Relaxed structures: Sr2CdO3

In Sr2CdO3, one Cd atom in 5 was replaced by Zn, Ga or Hg. All runs used one cell of 30 atoms, in which the atoms and the lattice relaxed.

Zn substituting for Cd in Sr2CdO3 (Imm2), 1 in 5, relaxed in PBEsol:
30
Lattice="-7.1819 0 3.6025 3.588 0 7.199 5.385 7.31 1.7983" pbc="T T T"
Sr 1.798 2.301 1.806
O -2.484 0 1.877
O 0.003 2.202 3.612
O -3.59 2.436 3.642
Sr 0.048 4.984 3.592
Sr 3.597 5.062 3.581
Cd -3.569 0 3.735
Cd 0.07 0 3.892
Sr -1.81 2.371 5.43
Sr 1.831 2.389 5.396
O 1.795 4.874 5.441
O 5.388 5.108 5.41
O -1.787 5.334 5.394
O -4.869 0 5.515
O -1.647 0 5.506
O 1.765 0 5.535
Cd -3.486 0 7.164
Cd 0.008 0 7.156
O 3.598 1.976 7.192
O -3.546 2.527 7.218
O -0.029 2.453 7.173
Sr 3.575 4.939 7.229
Sr 0.001 5.009 7.207
O -2.156 0 8.888
Sr 1.8 2.248 8.981
Sr -1.749 2.326 8.992
O 1.839 4.783 9.016
O 5.356 4.857 8.971
Zn -3.642 0 10.293
Sr 0.034 4.921 10.797

Ga substituting for Cd in Sr2CdO3 (Imm2), 1 in 5, relaxed in PBEsol:
30
Lattice="-7.1874 -0.0004 3.6012 3.5983 0.0058 7.2116 5.3955 7.3368 1.8097" pbc="T T T"
Sr 1.742 2.371 1.765
O 3.933 7.32 3.143
Cd -0.054 0.018 3.255
Cd -3.941 0.014 3.611
O -3.602 2.286 3.594
O -0.013 2.292 3.621
Sr 0.002 4.954 3.562
Sr 3.558 4.951 3.622
Sr -1.803 2.275 5.432
O -1.807 5.005 5.402
O 1.768 5.09 5.392
O 5.392 5.097 5.406
Ga -1.824 7.008 5.391
Sr 1.838 2.354 5.461
O -1.711 0.053 6.16
O -0.45 7.325 6.816
O -3.648 2.415 7.232
O 0.02 2.477 7.24
O 3.597 2.714 7.196
Sr 0.02 4.967 7.236
Sr 3.587 5.135 7.213
Cd -3.497 0.007 7.485
O 7.588 7.31 7.575
Sr 1.823 2.376 8.946
Sr -1.852 2.356 9.033
Cd 5.644 7.338 8.95
O 5.434 4.918 9.056
O 1.747 4.966 9.06
Sr -0.029 4.949 10.805
O 3.187 7.318 11.256

Hg substituting for Cd in Sr2CdO3 (Imm2), 1 in 5, relaxed in PBEsol:
{"group": "I4/m", "cell": {"a": 8.044, "c": 14.711}, "sites": [["Cd", "8h", 0.0976, 0.2814, 0], ["Hg", "2b", 0, 0, 0.5], ["O", "2a", 0, 0, 0], ["O", "4e", 0, 0, 0.3571], ["O", "8h", 0.1421, 0.3286, 0.5], ["O", "16i", 0.102, 0.2981, 0.1664], ["Sr", "4e", 0, 0, 0.1618], ["Sr", "16i", 0.1007, 0.3055, 0.3407]]}
